Relaxed structures: Mo2SSe3

In Mo2SSe3, every Mo atom was replaced by Ti or W. Each began in the structure of Mo2SSe3, and the atoms and the lattice relaxed within its symmetry.

Ti2SSe3 (P3m1), relaxed in PBE+D3(BJ) (VASP):
{"group": "P3m1", "cell": {"a": 3.414, "c": 12.136}, "sites": [["S", "1a", 0, 0, 0.6236], ["Se", "1a", 0, 0, 0.8775], ["Se", "1c", "2/3", "1/3", 0.1197], ["Se", "1c", "2/3", "1/3", 0.3868], ["Ti", "1a", 0, 0, 0.2532], ["Ti", "1c", "2/3", "1/3", 0.7393]]}

Ti2SSe3 (P3m1), held on the lattice of Mo2SSe3, relaxed in PBE+D3(BJ) (VASP):
{"group": "P3m1", "cell": {"a": 3.245, "c": 12.558}, "sites": [["S", "1a", 0, 0, 0.6228], ["Se", "1a", 0, 0, 0.8767], ["Se", "1c", "2/3", "1/3", 0.1196], ["Se", "1c", "2/3", "1/3", 0.388], ["Ti", "1a", 0, 0, 0.2537], ["Ti", "1c", "2/3", "1/3", 0.7393]]}
